Crystal record: Mn3Fe3GaBi (P-6m2)

The starting structure is that of Mn3Ge (P6_3/mmc), with Ge replaced by equal parts of Ga and Bi and half of the Mn replaced by Fe in one ordered arrangement.

Method
The geometry is from PBE (VASP, 500 eV cutoff) under symmetry constraints. Single-point runs followed with SCAN (GPAW). Values from the machine-learned potential PET-OMat-S follow a separate relaxation.

Computing times, on virtual CPUs of a shared server
Method | k-points | One run
PBE (VASP) | 7×7×8 | not given
SCAN (GPAW) | 7×7×8 | 3.8 min on 8 CPUs
PET-OMat-S | n/a | under 1 s on 1 CPU
One run is the wall time to compute the 8-atom cell from scratch, at fixed geometry with those k-points, plus any analysis of its bands, orbitals and charges, which differs between methods.

The density of states is a broadened average over interpolated bands, and can be 20% or more from the value at the Fermi level itself. The formation energy's elemental references include antiferromagnetic fcc Mn. Bulk Mn3Fe3GaBi was computed with parallel spins. At its relaxed geometry under PBE, one antiparallel start ends about 95 meV per magnetic atom higher, and no other order was tried.

Structure
The crystal is hexagonal (P-6m2). Its primitive cell in fractional coordinates:
a, b, c = 5.432, 5.432, 4.239 Å; α, β, γ = 90°, 90°, 120°
Mn 0.1478 0.2955 0.5
Mn 0.7045 0.8522 0.5
Mn 0.1478 0.8522 0.5
Fe 0.8442 0.6884 0
Fe 0.3116 0.1558 0
Fe 0.8442 0.1558 0
Ga 0.6667 0.3333 0.5
Bi 0.3333 0.6667 0

Properties
Property | PBE | PET-OMat-S | SCAN
Formation energy (eV/atom) | 0.202 | 0.215 | n/a
Spin moment per atom (μB) | 1.45 | n/a | 1.88
Volume per atom (Å³) | 13.54 | 13.68 | n/a
Bulk modulus (GPa) | n/a | 64 | n/a
Density of states at E_F (states/eV per atom) | 0.87 | n/a | 0.67

It has no band gap in PBE, and the states at the Fermi level are mainly Mn d and Fe d.

Stability
At 0 K, PET-OMat-S finds no imaginary vibration in a supercell of 64 atoms. In PBE it is unstable against its elements.